Relaxed structures: Sc4FeAl3

In Sc4FeAl3, a fraction x of the Fe atoms was replaced by Mn. Every composition used one cell of 16 atoms with 2 of these sites, and the atoms and the lattice relaxed.

Sc4FeAl3 (P4/mmm), relaxed in r2SCAN (VASP):
{"group": "P4/mmm", "cell": {"a": 3.247, "c": 13.797}, "sites": [["Al", "1d", 0.5, 0.5, 0.5], ["Al", "2h", 0.5, 0.5, 0.2356], ["Fe", "1c", 0.5, 0.5, 0], ["Sc", "2g", 0, 0, 0.1053], ["Sc", "2g", 0, 0, 0.3673]]}

Sc8MnFeAl6 (I4/mmm), spin-polarized, relaxed in PBEsol (VASP):
{"group": "I4/mmm", "cell": {"a": 4.565, "c": 27.403}, "sites": [["Al", "4e", 0, 0, 0.1173], ["Al", "4e", 0, 0, 0.25], ["Al", "4e", 0, 0, 0.3823], ["Fe", "2b", 0, 0, 0.5], ["Mn", "2a", 0, 0, 0], ["Sc", "8g", 0, 0.5, 0.0521], ["Sc", "8g", 0, 0.5, 0.1837]]}

Sc4MnAl3 (P4/mmm), spin-polarized, relaxed in r2SCAN (VASP):
{"group": "P4/mmm", "cell": {"a": 3.383, "c": 13.462}, "sites": [["Al", "1d", 0.5, 0.5, 0.5], ["Al", "2h", 0.5, 0.5, 0.2477], ["Mn", "1c", 0.5, 0.5, 0], ["Sc", "2g", 0, 0, 0.1212], ["Sc", "2g", 0, 0, 0.3742]]}

Sc4MnAl3 (P4/mmm), spin-polarized, relaxed in PBEsol (VASP):
{"group": "P4/mmm", "cell": {"a": 3.248, "c": 13.632}, "sites": [["Al", "1d", 0.5, 0.5, 0.5], ["Al", "2h", 0.5, 0.5, 0.2369], ["Mn", "1c", 0.5, 0.5, 0], ["Sc", "2g", 0, 0, 0.1067], ["Sc", "2g", 0, 0, 0.3683]]}
